Relaxed structures: V2O5

A uniaxial stress strained V2O5 along [100]. Positive strain is tensile. The atoms and the rest of the lattice relaxed, so that the only stress is the imposed one.

V2O5 (Pmmn), -1% uniaxial strain along [100], relaxed in LDA (Quantum ESPRESSO):
{"group": "Pmmn", "origin": 2, "cell": {"a": 3.491, "b": 11.687, "c": 3.973}, "sites": [["O", "2a", 0.25, 0.25, 0.0112], ["O", "4e", 0.25, 0.1018, 0.5044], ["O", "4e", 0.25, 0.5677, 0.9993], ["V", "4e", 0.25, 0.1027, 0.1038]]}

V2O5 (Pmmn), +1% uniaxial strain along [100], relaxed in LDA (Quantum ESPRESSO):
{"group": "Pmmn", "origin": 2, "cell": {"a": 3.562, "b": 11.571, "c": 3.955}, "sites": [["O", "2a", 0.25, 0.25, 0.0101], ["O", "4e", 0.25, 0.1008, 0.5047], ["O", "4e", 0.25, 0.5684, 0.9939], ["V", "4e", 0.25, 0.1012, 0.1021]]}

V2O5 (Pmmn), +2% uniaxial strain along [100], relaxed in LDA (Quantum ESPRESSO):
{"group": "Pmmn", "origin": 2, "cell": {"a": 3.597, "b": 11.515, "c": 3.946}, "sites": [["O", "2a", 0.25, 0.25, 0.0092], ["O", "4e", 0.25, 0.1003, 0.5047], ["O", "4e", 0.25, 0.5688, 0.9917], ["V", "4e", 0.25, 0.1004, 0.1011]]}

V2O5 (Pmmn), +2% uniaxial strain along [100], other dimensions held, relaxed in LDA (Quantum ESPRESSO):
{"group": "Pmmn", "origin": 2, "cell": {"a": 3.597, "b": 11.629, "c": 3.962}, "sites": [["O", "2a", 0.25, 0.25, 0.0092], ["O", "4e", 0.25, 0.1006, 0.5014], ["O", "4e", 0.25, 0.5681, 0.9929], ["V", "4e", 0.25, 0.101, 0.0995]]}
